Relaxed structures: Zr3TaC4

In Zr3TaC4, every Ta atom was replaced by V or Nb. Each began in the structure of Zr3TaC4, and the atoms and the lattice relaxed within its symmetry.

Zr3TaC4 (Cmmm), relaxed in r2SCAN (our DFT code):
{"group": "Cmmm", "cell": {"a": 6.571, "b": 9.279, "c": 3.279}, "sites": [["C", "4h", 0.2398, 0.5, 0.5], ["C", "4i", 0, 0.2556, 0], ["Ta", "2b", 0, 0.5, 0], ["Zr", "2a", 0, 0, 0], ["Zr", "4f", 0.25, 0.25, 0.5]]}

Zr3TaC4 (Cmmm), relaxed in PBEsol (our DFT code):
{"group": "Cmmm", "cell": {"a": 6.518, "b": 9.205, "c": 3.254}, "sites": [["C", "4h", 0.2403, 0.5, 0.5], ["C", "4i", 0, 0.2554, 0], ["Ta", "2b", 0, 0.5, 0], ["Zr", "2a", 0, 0, 0], ["Zr", "4f", 0.25, 0.25, 0.5]]}

Zr3TaC4 (Cmmm), relaxed in BLYP (VASP):
{"group": "Cmmm", "cell": {"a": 6.651, "b": 9.394, "c": 3.321}, "sites": [["C", "4h", 0.2403, 0.5, 0.5], ["C", "4i", 0, 0.2554, 0], ["Ta", "2b", 0, 0.5, 0], ["Zr", "2a", 0, 0, 0], ["Zr", "4f", 0.25, 0.25, 0.5]]}

Zr3TaC4 (Cmmm), relaxed in SCAN+rVV10 (VASP):
{"group": "Cmmm", "cell": {"a": 6.552, "b": 9.254, "c": 3.27}, "sites": [["C", "4h", 0.2395, 0.5, 0.5], ["C", "4i", 0, 0.2557, 0], ["Ta", "2b", 0, 0.5, 0], ["Zr", "2a", 0, 0, 0], ["Zr", "4f", 0.25, 0.25, 0.5]]}

Zr3TaC4 (Cmmm), relaxed in r2SCAN+SOC (our DFT code):
{"group": "Cmmm", "cell": {"a": 6.57, "b": 9.277, "c": 3.279}, "sites": [["C", "4h", 0.2398, 0.5, 0.5], ["C", "4i", 0, 0.2557, 0], ["Ta", "2b", 0, 0.5, 0], ["Zr", "2a", 0, 0, 0], ["Zr", "4f", 0.25, 0.25, 0.5]]}

Zr3TaC4 (Cmmm), relaxed in HSE06 (our DFT code):
{"group": "Cmmm", "cell": {"a": 6.546, "b": 9.231, "c": 3.267}, "sites": [["C", "4h", 0.2404, 0.5, 0.5], ["C", "4i", 0, 0.2555, 0], ["Ta", "2b", 0, 0.5, 0], ["Zr", "2a", 0, 0, 0], ["Zr", "4f", 0.25, 0.25, 0.5]]}

Zr3TaC4 (Cmmm), relaxed in optB88-vdW (SIESTA):
{"group": "Cmmm", "cell": {"a": 6.585, "b": 9.296, "c": 3.287}, "sites": [["C", "4h", 0.2402, 0.5, 0.5], ["C", "4i", 0, 0.2554, 0], ["Ta", "2b", 0, 0.5, 0], ["Zr", "2a", 0, 0, 0], ["Zr", "4f", 0.25, 0.25, 0.5]]}

Zr3VC4 (Cmmm), relaxed in PBEsol (our DFT code):
{"group": "Cmmm", "cell": {"a": 6.427, "b": 9.053, "c": 3.219}, "sites": [["C", "4h", 0.2336, 0.5, 0.5], ["C", "4i", 0, 0.2589, 0], ["V", "2b", 0, 0.5, 0], ["Zr", "2a", 0, 0, 0], ["Zr", "4f", 0.25, 0.25, 0.5]]}

Zr3VC4 (Cmmm), relaxed in BLYP (VASP):
{"group": "Cmmm", "cell": {"a": 6.565, "b": 9.25, "c": 3.289}, "sites": [["C", "4h", 0.2354, 0.5, 0.5], ["C", "4i", 0, 0.2577, 0], ["V", "2b", 0, 0.5, 0], ["Zr", "2a", 0, 0, 0], ["Zr", "4f", 0.25, 0.25, 0.5]]}

Zr3VC4 (Cmmm), relaxed in r2SCAN+SOC (our DFT code):
{"group": "Cmmm", "cell": {"a": 6.482, "b": 9.132, "c": 3.246}, "sites": [["C", "4h", 0.2343, 0.5, 0.5], ["C", "4i", 0, 0.2583, 0], ["V", "2b", 0, 0.5, 0], ["Zr", "2a", 0, 0, 0], ["Zr", "4f", 0.25, 0.25, 0.5]]}

Zr3VC4 (Cmmm), relaxed in HSE06 (our DFT code):
{"group": "Cmmm", "cell": {"a": 6.448, "b": 9.075, "c": 3.226}, "sites": [["C", "4h", 0.2329, 0.5, 0.5], ["C", "4i", 0, 0.2591, 0], ["V", "2b", 0, 0.5, 0], ["Zr", "2a", 0, 0, 0], ["Zr", "4f", 0.25, 0.25, 0.5]]}

Zr3NbC4 (Cmmm), relaxed in BLYP (VASP):
{"group": "Cmmm", "cell": {"a": 6.656, "b": 9.399, "c": 3.325}, "sites": [["C", "4h", 0.242, 0.5, 0.5], ["C", "4i", 0, 0.2545, 0], ["Nb", "2b", 0, 0.5, 0], ["Zr", "2a", 0, 0, 0], ["Zr", "4f", 0.25, 0.25, 0.5]]}

Zr3NbC4 (Cmmm), relaxed in SCAN+rVV10 (VASP):
{"group": "Cmmm", "cell": {"a": 6.563, "b": 9.269, "c": 3.278}, "sites": [["C", "4h", 0.2416, 0.5, 0.5], ["C", "4i", 0, 0.2546, 0], ["Nb", "2b", 0, 0.5, 0], ["Zr", "2a", 0, 0, 0], ["Zr", "4f", 0.25, 0.25, 0.5]]}

Zr3NbC4 (Cmmm), relaxed in optB88-vdW (SIESTA):
{"group": "Cmmm", "cell": {"a": 6.592, "b": 9.308, "c": 3.293}, "sites": [["C", "4h", 0.2423, 0.5, 0.5], ["C", "4i", 0, 0.2543, 0], ["Nb", "2b", 0, 0.5, 0], ["Zr", "2a", 0, 0, 0], ["Zr", "4f", 0.25, 0.25, 0.5]]}

Zr3VC4 (Cmmm), held on the lattice of Zr3TaC4, relaxed in r2SCAN (our DFT code):
{"group": "Cmmm", "cell": {"a": 6.571, "b": 9.279, "c": 3.279}, "sites": [["C", "4h", 0.2348, 0.5, 0.5], ["C", "4i", 0, 0.2575, 0], ["V", "2b", 0, 0.5, 0], ["Zr", "2a", 0, 0, 0], ["Zr", "4f", 0.25, 0.25, 0.5]]}

Zr3VC4 (Cmmm), held on the lattice of Zr3TaC4, relaxed in PBEsol (our DFT code):
{"group": "Cmmm", "cell": {"a": 6.518, "b": 9.205, "c": 3.254}, "sites": [["C", "4h", 0.2342, 0.5, 0.5], ["C", "4i", 0, 0.2582, 0], ["V", "2b", 0, 0.5, 0], ["Zr", "2a", 0, 0, 0], ["Zr", "4f", 0.25, 0.25, 0.5]]}

Zr3VC4 (Cmmm), held on the lattice of Zr3TaC4, relaxed in BLYP (VASP):
{"group": "Cmmm", "cell": {"a": 6.651, "b": 9.394, "c": 3.32}, "sites": [["C", "4h", 0.236, 0.5, 0.5], ["C", "4i", 0, 0.2568, 0], ["V", "2b", 0, 0.5, 0], ["Zr", "2a", 0, 0, 0], ["Zr", "4f", 0.25, 0.25, 0.5]]}

Zr3VC4 (Cmmm), held on the lattice of Zr3TaC4, relaxed in r2SCAN+SOC (our DFT code):
{"group": "Cmmm", "cell": {"a": 6.57, "b": 9.277, "c": 3.279}, "sites": [["C", "4h", 0.2348, 0.5, 0.5], ["C", "4i", 0, 0.2575, 0], ["V", "2b", 0, 0.5, 0], ["Zr", "2a", 0, 0, 0], ["Zr", "4f", 0.25, 0.25, 0.5]]}

Zr3VC4 (Cmmm), held on the lattice of Zr3TaC4, relaxed in HSE06 (our DFT code):
{"group": "Cmmm", "cell": {"a": 6.546, "b": 9.231, "c": 3.267}, "sites": [["C", "4h", 0.2334, 0.5, 0.5], ["C", "4i", 0, 0.2585, 0], ["V", "2b", 0, 0.5, 0], ["Zr", "2a", 0, 0, 0], ["Zr", "4f", 0.25, 0.25, 0.5]]}
